Relaxed structures: InI

A uniaxial stress strained a sheet of InI in its plane, at right angles to a shortest lattice vector. Positive strain is tensile. The atoms and the rest of the lattice relaxed, so that the only stress is the imposed one.

A sheet of InI, -0.5% uniaxial strain in its plane, at right angles to a shortest lattice vector, relaxed in PBE (GPAW):
4
Lattice="0 4.9574 0 -4.916 0 0 0 0 16.8344" pbc="T T F"
In -3.687 2.479 6.694
I -1.229 0 6.9
I -3.687 2.479 9.934
In -1.229 0 10.141

A sheet of InI, +0.5% uniaxial strain in its plane, at right angles to a shortest lattice vector, relaxed in PBE (GPAW):
4
Lattice="0 4.9241 0 -4.9654 0 0 0 0 16.8344" pbc="T T F"
In -3.724 2.462 6.698
I -1.241 0 6.898
I -3.724 2.462 9.936
In -1.241 0 10.137

A sheet of InI, +1% uniaxial strain in its plane, at right angles to a shortest lattice vector, relaxed in PBE (GPAW):
4
Lattice="0 4.9078 0 -4.9901 0 0 0 0 16.8344" pbc="T T F"
In -3.743 2.454 6.7
I -1.248 0 6.897
I -3.743 2.454 9.937
In -1.248 0 10.135

A sheet of InI, +1% uniaxial strain in its plane, at right angles to a shortest lattice vector, other dimensions held, relaxed in PBE (GPAW):
4
Lattice="0 4.9407 0 -4.9901 0 0 0 0 16.8344" pbc="T T F"
In -3.743 2.47 6.707
I -1.248 0 6.894
I -3.743 2.47 9.941
In -1.248 0 10.127
